Relaxed structures: SrCa2Te3

Films of SrCa2Te3 were cut with (10-10) or (11-20) faces. Each has the bulk's composition, and bare surfaces. Indices refer to the conventional cell of the ordered crystal (P-3m1). On the cubic axes of the simpler crystal in which Ca and Sr aren't told apart, (10-10) is of the type {211} and (11-20) is of the type {110}. The in-plane lattice was held at the bulk's, and all atoms relaxed.

SrCa2Te3 (P-3m1), relaxed in HSE06:
{"group": "P-3m1", "cell": {"a": 4.585, "c": 11.235}, "sites": [["Ca", "2d", "1/3", "2/3", 0.3382], ["Sr", "1a", 0, 0, 0], ["Te", "1b", 0, 0, 0.5], ["Te", "2d", "1/3", "2/3", 0.8225]]}

The (10-10) surface of SrCa2Te3 (P-3m1), 11.8 Å film, relaxed in HSE06:
18
Lattice="4.5846 0 0 0 11.2349 0 0 0 23.4474" pbc="T T F"
Te 0 9.215 6.431
Ca 0 4.103 6.976
Sr 2.292 10.899 7.673
Te 2.292 5.705 7.775
Te 0 1.924 8.949
Ca 0 7.635 9.012
Ca 2.292 3.827 10.406
Te 2.292 9.249 10.522
Sr 0 0 11.724
Te 0 5.617 11.724
Te 2.292 1.986 12.925
Ca 2.292 7.408 13.041
Ca 0 3.599 14.435
Te 0 9.311 14.498
Te 2.292 5.53 15.673
Sr 2.292 0.336 15.774
Ca 0 7.132 16.472
Te 0 2.02 17.016

The (10-10) surface of SrCa2Te3 (P-3m1), 11.8 Å film, relaxed in PBEsol:
18
Lattice="4.5238 0 0 0 11.0822 0 0 0 23.4474" pbc="T T F"
Te 0 9.046 6.513
Ca 0 4.041 7.01
Sr 2.262 10.753 7.735
Te 2.262 5.647 7.815
Te 0 1.895 8.988
Ca 0 7.505 9.08
Ca 2.262 3.776 10.406
Te 2.262 9.115 10.543
Sr 0 0 11.724
Te 0 5.541 11.724
Te 2.262 1.967 12.904
Ca 2.262 7.306 13.041
Ca 0 3.578 14.367
Te 0 9.187 14.459
Te 2.262 5.435 15.632
Sr 2.262 0.33 15.713
Ca 0 7.041 16.437
Te 0 2.036 16.934

The (10-10) surface of SrCa2Te3 (P-3m1), 11.8 Å film, relaxed in r2SCAN:
18
Lattice="4.5877 0 0 0 11.2451 0 0 0 23.4474" pbc="T T F"
Te 0 9.227 6.431
Ca 0 4.106 6.966
Sr 2.294 10.923 7.674
Te 2.294 5.704 7.779
Te 0 1.934 8.953
Ca 0 7.639 9.004
Ca 2.294 3.831 10.413
Te 2.294 9.256 10.513
Sr 0 0 11.724
Te 0 5.623 11.724
Te 2.294 1.989 12.934
Ca 2.294 7.414 13.034
Ca 0 3.606 14.443
Te 0 9.311 14.495
Te 2.294 5.541 15.669
Sr 2.294 0.323 15.774
Ca 0 7.139 16.482
Te 0 2.018 17.017

The (11-20) surface of SrCa2Te3 (P-3m1), 13.6 Å film, relaxed in HSE06:
36
Lattice="11.2349 0 0 0 7.9408 0 0 0 24.3096" pbc="T T F"
Te 2.026 1.26 6.305
Te 9.209 6.681 6.305
Te 5.617 3.97 6.404
Sr 0 3.97 6.513
Ca 7.407 1.335 6.757
Ca 3.828 6.606 6.757
Sr 0 0 8.535
Ca 3.774 2.625 8.556
Ca 7.461 5.315 8.556
Te 9.29 2.687 8.729
Te 1.945 5.254 8.729
Te 5.617 0 8.832
Te 1.982 1.304 10.957
Te 5.617 3.97 10.966
Te 9.252 6.637 10.957
Ca 7.449 1.346 11.123
Sr 0 3.97 11.094
Ca 3.786 6.595 11.123
Sr 0 0 13.215
Ca 3.786 2.624 13.187
Ca 7.449 5.316 13.187
Te 5.617 0 13.343
Te 9.252 2.667 13.353
Te 1.982 5.274 13.353
Te 5.617 3.97 15.478
Te 1.945 1.284 15.581
Te 9.29 6.657 15.581
Ca 7.461 1.345 15.754
Sr 0 3.97 15.775
Ca 3.774 6.596 15.754
Ca 3.828 2.636 17.552
Ca 7.407 5.305 17.552
Sr 0 0 17.797
Te 5.617 0 17.906
Te 9.209 2.711 18.005
Te 2.026 5.23 18.005

The (11-20) surface of SrCa2Te3 (P-3m1), 13.6 Å film, relaxed in PBEsol:
36
Lattice="11.0822 0 0 0 7.8355 0 0 0 24.3096" pbc="T T F"
Te 2.005 1.248 6.381
Te 9.078 6.588 6.381
Te 5.541 3.918 6.476
Sr 0 3.918 6.58
Ca 7.301 1.315 6.813
Ca 3.781 6.52 6.813
Sr 0 0 8.591
Ca 3.727 2.592 8.618
Ca 7.355 5.244 8.618
Te 9.157 2.65 8.78
Te 1.925 5.186 8.78
Te 5.541 0 8.883
Te 1.959 1.287 10.97
Te 5.541 3.918 10.981
Te 9.123 6.548 10.97
Ca 7.348 1.329 11.131
Sr 0 3.918 11.107
Ca 3.734 6.506 11.131
Sr 0 0 13.202
Ca 3.734 2.589 13.178
Ca 7.348 5.247 13.178
Te 5.541 0 13.328
Te 9.123 2.631 13.339
Te 1.959 5.205 13.339
Te 5.541 3.918 15.427
Te 1.925 1.268 15.53
Te 9.157 6.567 15.53
Ca 7.355 1.326 15.692
Sr 0 3.918 15.718
Ca 3.727 6.509 15.692
Ca 3.781 2.603 17.497
Ca 7.301 5.233 17.497
Sr 0 0 17.729
Te 5.541 0 17.834
Te 9.078 2.67 17.928
Te 2.005 5.165 17.928

The (11-20) surface of SrCa2Te3 (P-3m1), 13.6 Å film, relaxed in r2SCAN:
36
Lattice="11.2451 0 0 0 7.9462 0 0 0 24.3096" pbc="T T F"
Te 2.032 1.258 6.305
Te 9.214 6.688 6.305
Te 5.623 3.973 6.408
Sr 0 3.973 6.498
Ca 7.411 1.335 6.751
Ca 3.834 6.611 6.751
Sr 0 0 8.538
Ca 3.778 2.627 8.559
Ca 7.467 5.32 8.559
Te 9.295 2.689 8.722
Te 1.95 5.257 8.722
Te 5.623 0 8.827
Te 1.986 1.305 10.96
Te 5.623 3.973 10.97
Te 9.259 6.642 10.96
Ca 7.454 1.347 11.118
Sr 0 3.973 11.088
Ca 3.791 6.599 11.118
Sr 0 0 13.222
Ca 3.791 2.626 13.192
Ca 7.454 5.32 13.192
Te 5.623 0 13.339
Te 9.259 2.669 13.35
Te 1.986 5.278 13.35
Te 5.623 3.973 15.483
Te 1.95 1.284 15.587
Te 9.295 6.662 15.587
Ca 7.467 1.347 15.751
Sr 0 3.973 15.771
Ca 3.778 6.6 15.751
Ca 3.834 2.638 17.558
Ca 7.411 5.309 17.558
Sr 0 0 17.812
Te 5.623 0 17.902
Te 9.214 2.715 18.004
Te 2.032 5.231 18.004
